Relaxed structures: Hf3TiBi2P2

Films of Hf3TiBi2P2 with (11-20) faces were cut to different thicknesses. Each has the bulk's composition, and bare surfaces. The in-plane lattice was held at the bulk's, and all atoms relaxed.

The (11-20) surface of Hf3TiBi2P2 (P3m1), 3.8 Å film, relaxed in r2SCAN:
16
Lattice="13.2201 0 0 0 6.5789 0 0 0 14.8758" pbc="T T F"
Bi 2.057 2.193 5.673
Bi 8.815 2.193 5.762
P 5.408 5.483 6.489
P 11.913 5.483 6.523
Hf 0.344 0.548 7.438
Hf 3.764 0.548 7.438
Hf 7.06 0.548 7.438
Ti 10.421 0.548 7.438
Hf 0.344 3.838 7.438
Hf 3.764 3.838 7.438
Hf 7.06 3.838 7.438
Ti 10.421 3.838 7.438
P 5.408 2.193 8.387
P 11.913 2.193 8.353
Bi 8.815 5.482 9.114
Bi 2.057 5.482 9.203

The (11-20) surface of Hf3TiBi2P2 (P3m1), 3.8 Å film, relaxed in PBEsol:
16
Lattice="13.2024 0 0 0 6.4978 0 0 0 14.8758" pbc="T T F"
Bi 2.055 2.147 5.658
Bi 8.808 2.182 5.766
P 5.395 5.411 6.498
P 11.896 5.421 6.546
Hf 3.745 0.532 7.447
Hf 7.053 0.545 7.426
Ti 10.401 0.551 7.432
Hf 0.362 3.788 7.424
Hf 3.745 3.781 7.429
Hf 7.053 3.794 7.45
Ti 10.401 3.8 7.444
Hf 0.362 0.539 7.452
P 11.896 2.172 8.33
P 5.395 2.162 8.378
Bi 8.808 5.431 9.11
Bi 2.055 5.395 9.218

The (11-20) surface of Hf3TiBi2P2 (P3m1), 5.6 Å film, relaxed in r2SCAN:
24
Lattice="13.2201 0 0 0 6.5789 0 0 0 16.7516" pbc="T T F"
Bi 2.054 1.316 5.986
Bi 8.821 3.023 6.071
P 5.411 5.474 6.47
P 11.951 5.519 6.507
Hf 6.746 1.013 6.73
Hf 0.025 3.373 6.713
Hf 4.071 3.353 6.713
Ti 10.709 1.004 6.786
Hf 0.16 0.226 8.376
Hf 3.969 0.194 8.376
P 5.408 2.198 8.376
P 11.892 2.224 8.376
Hf 6.859 4.196 8.376
Ti 10.628 4.226 8.376
Bi 2.06 4.542 8.376
Bi 8.79 6.41 8.376
Hf 6.746 1.013 10.022
Ti 10.709 1.004 9.965
Hf 0.025 3.373 10.039
Hf 4.071 3.353 10.039
P 11.951 5.519 10.245
P 5.411 5.474 10.282
Bi 8.821 3.023 10.68
Bi 2.054 1.316 10.765

The (11-20) surface of Hf3TiBi2P2 (P3m1), 5.6 Å film, relaxed in PBEsol:
24
Lattice="13.2024 0 0 0 6.4978 0 0 0 16.7516" pbc="T T F"
Bi 2.054 1.253 6.066
Bi 8.822 3.027 6.181
P 5.401 5.412 6.462
P 11.938 5.441 6.5
Hf 6.721 1.022 6.722
Hf 0.02 3.303 6.72
Hf 4.075 3.3 6.702
Ti 10.715 0.983 6.777
Hf 0.145 0.203 8.376
Hf 3.974 0.165 8.376
P 5.396 2.177 8.376
P 11.846 2.2 8.376
Hf 6.83 4.184 8.376
Ti 10.629 4.23 8.376
Bi 2.059 4.45 8.376
Bi 8.775 6.383 8.376
Hf 6.721 1.022 10.029
Ti 10.715 0.983 9.975
Hf 0.02 3.303 10.032
Hf 4.075 3.3 10.049
P 5.401 5.412 10.29
P 11.938 5.441 10.252
Bi 8.822 3.027 10.57
Bi 2.054 1.253 10.686

The (11-20) surface of Hf3TiBi2P2 (P3m1), 7.5 Å film, relaxed in r2SCAN:
32
Lattice="13.2201 0 0 0 6.5789 0 0 0 18.6274" pbc="T T F"
Bi 2.051 1.331 6.064
Bi 8.813 3.007 6.159
P 5.414 5.476 6.341
P 11.918 5.503 6.408
Hf 4.131 3.319 6.749
Hf 6.703 1.042 6.786
Ti 10.759 1.037 6.845
Hf 13.184 3.35 6.756
Hf 0.09 0.09 8.271
Hf 4.035 0.081 8.265
Hf 6.787 4.306 8.267
Ti 10.706 4.332 8.33
Bi 2.066 4.454 8.371
Bi 8.794 6.503 8.415
P 11.926 2.217 8.543
P 5.406 2.197 8.552
P 5.406 5.487 10.075
P 11.926 5.506 10.084
Bi 8.794 3.214 10.212
Ti 10.706 1.043 10.297
Bi 2.066 1.164 10.256
Hf 6.787 1.017 10.36
Hf 0.09 3.38 10.356
Hf 4.035 3.371 10.362
Hf 6.703 4.332 11.842
Ti 10.759 4.326 11.783
Hf 4.131 0.029 11.878
Hf 13.184 0.061 11.871
P 11.918 2.214 12.22
P 5.414 2.187 12.287
Bi 8.813 6.297 12.469
Bi 2.051 4.62 12.563

The (11-20) surface of Hf3TiBi2P2 (P3m1), 7.5 Å film, relaxed in PBEsol:
32
Lattice="13.2024 0 0 0 6.4978 0 0 0 18.6274" pbc="T T F"
Bi 2.049 1.3 6.179
Bi 8.817 2.995 6.276
P 5.412 5.413 6.341
P 11.897 5.436 6.412
Hf 6.688 1.038 6.808
Hf 4.144 3.276 6.771
Hf 13.151 3.299 6.783
Ti 10.756 1.021 6.868
Hf 0.079 0.083 8.282
Hf 4.036 0.071 8.263
Hf 6.775 4.263 8.267
Ti 10.687 4.28 8.315
Bi 2.062 4.386 8.385
Bi 8.788 6.434 8.435
P 5.401 2.17 8.569
P 11.89 2.185 8.563
P 5.401 5.419 10.058
P 11.89 5.434 10.064
Bi 2.062 1.137 10.242
Bi 8.788 3.185 10.193
Ti 10.687 1.031 10.312
Hf 0.079 3.332 10.345
Hf 6.775 1.014 10.36
Hf 4.036 3.32 10.364
Hf 13.151 0.05 11.844
Hf 6.688 4.286 11.819
Ti 10.756 4.27 11.759
Hf 4.144 0.027 11.856
P 11.897 2.187 12.216
P 5.412 2.164 12.286
Bi 2.049 4.549 12.449
Bi 8.817 6.244 12.352

The (11-20) surface of Hf3TiBi2P2 (P3m1), 9.4 Å film, relaxed in r2SCAN:
40
Lattice="13.2201 0 0 0 6.5789 0 0 0 20.5032" pbc="T T F"
Bi 2.048 1.292 5.997
Bi 8.815 3.034 6.103
P 5.424 5.468 6.374
P 11.93 5.487 6.439
Hf 6.75 1.029 6.726
Hf 0.012 3.334 6.719
Hf 4.09 3.319 6.693
Ti 10.725 1.019 6.791
Hf 4.024 0.138 8.205
Hf 6.81 4.272 8.238
Hf 0.078 0.126 8.266
Ti 10.668 4.258 8.254
Bi 2.07 4.479 8.349
P 5.418 2.205 8.423
P 11.904 2.209 8.444
Bi 8.802 6.491 8.404
Bi 2.071 1.126 10.252
Hf 6.722 1.11 10.252
Ti 10.739 1.16 10.252
Hf 0.028 3.311 10.252
Hf 4.1 3.287 10.252
Bi 8.803 3.284 10.252
P 5.401 5.494 10.252
P 11.908 5.516 10.252
P 5.418 2.205 12.08
P 11.904 2.209 12.059
Bi 8.802 6.491 12.1
Hf 0.078 0.126 12.237
Ti 10.668 4.258 12.249
Bi 2.07 4.479 12.155
Hf 4.024 0.138 12.298
Hf 6.81 4.272 12.265
Ti 10.725 1.019 13.712
Hf 6.75 1.029 13.777
Hf 0.012 3.334 13.784
Hf 4.09 3.319 13.811
P 5.424 5.468 14.129
P 11.93 5.487 14.065
Bi 8.815 3.034 14.4
Bi 2.048 1.292 14.507

The (11-20) surface of Hf3TiBi2P2 (P3m1), 9.4 Å film, relaxed in PBEsol:
40
Lattice="13.2024 0 0 0 6.4978 0 0 0 20.5032" pbc="T T F"
Bi 2.045 1.251 6.132
Bi 8.819 3.018 6.25
P 5.416 5.403 6.388
P 11.914 5.417 6.455
Hf 6.717 1.036 6.737
Hf 4.108 3.265 6.706
Hf 13.185 3.266 6.741
Ti 10.744 1.01 6.798
Hf 0.056 0.093 8.322
Hf 4.043 0.092 8.267
Hf 6.781 4.26 8.289
Ti 10.681 4.27 8.319
Bi 2.061 4.396 8.361
Bi 8.793 6.445 8.409
P 5.41 2.178 8.451
P 11.86 2.184 8.477
Bi 2.069 1.1 10.252
Hf 6.721 1.088 10.252
Ti 10.719 1.104 10.252
Hf 0.024 3.276 10.252
Hf 4.092 3.262 10.252
Bi 8.803 3.257 10.252
P 5.401 5.428 10.252
P 11.883 5.438 10.252
P 11.86 2.184 12.026
P 5.41 2.178 12.053
Bi 2.061 4.396 12.142
Bi 8.793 6.445 12.094
Hf 0.056 0.093 12.182
Hf 4.043 0.092 12.236
Hf 6.781 4.26 12.214
Ti 10.681 4.27 12.184
Ti 10.744 1.01 13.705
Hf 6.717 1.036 13.766
Hf 4.108 3.265 13.797
Hf 13.185 3.266 13.762
P 11.914 5.417 14.049
P 5.416 5.403 14.115
Bi 8.819 3.018 14.253
Bi 2.045 1.251 14.371
